Relaxed structures: WMoS2Te2

One point defect at a time was put into WMoS2Te2: W-on-Te antisite; Te-on-W antisite; H interstitial. The perfect cell has 24 atoms. Its lattice was held, and the atoms relaxed.

A neutral W-on-Te antisite in WMoS2Te2 (P-6m2), 24-atom cell, spin-polarized, relaxed in rVV10:
{"group": "P3m1", "cell": {"a": 6.773, "c": 13.428}, "sites": [["Mo", "1c", "2/3", "1/3", 0.4963], ["Mo", "3d", 0.158, 0.316, 0.4937], ["S", "1c", "2/3", "1/3", 0.1155], ["S", "1c", "2/3", "1/3", 0.8881], ["S", "3d", 0.1655, 0.331, 0.1151], ["S", "3d", 0.1673, 0.3345, 0.8879], ["Te", "1a", 0, 0, 0.6495], ["Te", "3d", 0.5007, 0.0014, 0.6419], ["Te", "3d", 0.501, 0.002, 0.3522], ["W", "1a", 0, 0, 0.0005], ["W", "1a", 0, 0, 0.3717], ["W", "3d", 0.5003, 0.0006, 0.0021]]}

A neutral Te-on-W antisite in WMoS2Te2 (P-6m2), 24-atom cell, relaxed in rVV10:
{"group": "P-6m2", "cell": {"a": 6.773, "c": 13.428}, "sites": [["Mo", "1f", "2/3", "1/3", 0.5], ["Mo", "3k", 0.1665, 0.3331, 0.5], ["S", "2i", "2/3", "1/3", 0.1119], ["S", "6n", 0.1788, 0.3575, 0.1184], ["Te", "1a", 0, 0, 0], ["Te", "2g", 0, 0, 0.3572], ["Te", "6n", 0.5001, 0.0002, 0.3575], ["W", "3j", 0.005, 0.5025, 0]]}

A neutral H interstitial in WMoS2Te2 (P-6m2), 24-atom cell, spin-polarized, relaxed in rVV10:
{"group": "P-6m2", "cell": {"a": 6.773, "c": 13.428}, "sites": [["H", "1b", 0, 0, 0.5], ["Mo", "1d", "1/3", "2/3", 0.5], ["Mo", "3k", 0.3324, 0.1662, 0.5], ["S", "2h", "1/3", "2/3", 0.1136], ["S", "6n", 0.3334, 0.1667, 0.1136], ["Te", "2i", "2/3", "1/3", 0.3568], ["Te", "6n", 0.1681, 0.3362, 0.3547], ["W", "1e", "2/3", "1/3", 0], ["W", "3j", 0.1667, 0.3333, 0]]}
